Hf2RuPdP2 (Ama2)

This crystal was modelled from Hf2RuPdBi2 (I-42d) by replacing Bi by P, then rearranging the Ru and Pd atoms into a pattern of space group Ama2.

How was it computed?
The geometry is from HSE06 (VASP, 450 eV cutoff) under symmetry constraints. Values from r2SCAN (VASP) and the machine-learned potential MACE-MPA-0 follow a separate relaxation.

Computing times, on virtual CPUs of a shared Intel Xeon server
Method | k-points | One run
HSE06 (VASP) | 2×2×2 | 16 min on 16 CPUs
r2SCAN (VASP) | 3×3×3 | 4.1 min on 4 CPUs
LAK (VASP) | 3×3×3 | 7.6 min on 2 CPUs
r2SCAN-L (VASP) | 3×3×3 | 6.5 min on 2 CPUs
r2SCANh (VASP) | 2×2×2 | 7.6 min on 16 CPUs
MACE-MPA-0 | n/a | under 1 s on 1 CPU
One run is the wall time to compute the 24-atom cell from scratch, at fixed geometry with those k-points, plus any analysis of its bands, orbitals and charges, which differs between methods. Semilocal runs correct the energies, forces and stresses of HSE06 (VASP) for a coarse k-mesh, and a single run's time leaves them out.

The formation energy's elemental references include orthorhombic P. The HSE06 k-mesh is coarse, which can put its gap about 0.1 eV off.

What does the calculation predict?
Band gap (eV): HSE06 gives 1.40, r2SCAN gives 0.95
Formation energy (eV/atom): HSE06 gives −0.969, r2SCAN gives −0.869, MACE-MPA-0 gives −0.630
Volume per atom (Å³): HSE06 gives 17.38, r2SCAN gives 17.58, MACE-MPA-0 gives 17.74
Bulk modulus (GPa): MACE-MPA-0 gives 154

In HSE06 the gap is direct in this ordered cell; the valence edge is mainly Hf d; the conduction edge is mainly P s and Hf s.

What is known of its stability?
At 0 K, MACE-MPA-0 finds no imaginary vibration at the zone centre. In HSE06 another ordering, of space group Fdd2, lies 5 meV/atom lower.

Where are the atoms?
Orthorhombic, Ama2 (No. 40), with a = 8.409 Å, b = 8.392 Å, c = 11.820 Å
Ru 4b (3/4, 0.246, 0.2504), 4a (0, 0, 0.0016)
Pd 4a (0, 0, 0.4988), 4b (1/4, 0.248, 0.2500)
Hf 8c (0.501, 0.246, 0.1252), 4b (3/4, 0.002, 0.3728), 4b (1/4, 0.001, 0.8770)
P 4b (1/4, 0.007, 0.6283), 4b (3/4, 0.007, 0.1208), 8c (0.007, 0.242, 0.8749)